Relaxed structures: TiCo2

In TiCo2, every Co atom was replaced by Al or Ir. Each began in the structure of TiCo2, and the atoms and the lattice relaxed within its symmetry.

TiCo2 (I41/amd), spin-polarized, relaxed in r2SCAN (VASP) (doubtful):
{"group": "I4_1/amd", "origin": 2, "cell": {"a": 3.575, "c": 22.507}, "sites": [["Co", "8e", 0, 0.25, 0.1259], ["Co", "8e", 0, 0.25, 0.7948], ["Ti", "8e", 0, 0.25, 0.299]]}

TiAl2 (I41/amd), relaxed in PBEsol (VASP):
{"group": "I4_1/amd", "origin": 2, "cell": {"a": 3.936, "c": 24.105}, "sites": [["Al", "8e", 0, 0.25, 0.1249], ["Al", "8e", 0, 0.25, 0.7886], ["Ti", "8e", 0, 0.25, 0.297]]}

TiIr2 (I41/amd), relaxed in r2SCAN (VASP):
{"group": "I4_1/amd", "origin": 2, "cell": {"a": 3.83, "c": 23.865}, "sites": [["Ir", "8e", 0, 0.25, 0.125], ["Ir", "8e", 0, 0.25, 0.7922], ["Ti", "8e", 0, 0.25, 0.297]]}

TiIr2 (I41/amd), held on the lattice of TiCo2, relaxed in PBEsol (VASP):
{"group": "I4_1/amd", "origin": 2, "cell": {"a": 3.517, "c": 22.223}, "sites": [["Ir", "8e", 0, 0.25, 0.1253], ["Ir", "8e", 0, 0.25, 0.7913], ["Ti", "8e", 0, 0.25, 0.2947]]}

TiIr2 (I41/amd), held on the lattice of TiCo2, relaxed in r2SCAN (VASP) (doubtful: a control may not isolate what it is meant to, or may not be quite as described):
{"group": "I4_1/amd", "origin": 2, "cell": {"a": 3.536, "c": 22.382}, "sites": [["Ir", "8e", 0, 0.25, 0.1253], ["Ir", "8e", 0, 0.25, 0.7914], ["Ti", "8e", 0, 0.25, 0.2949]]}
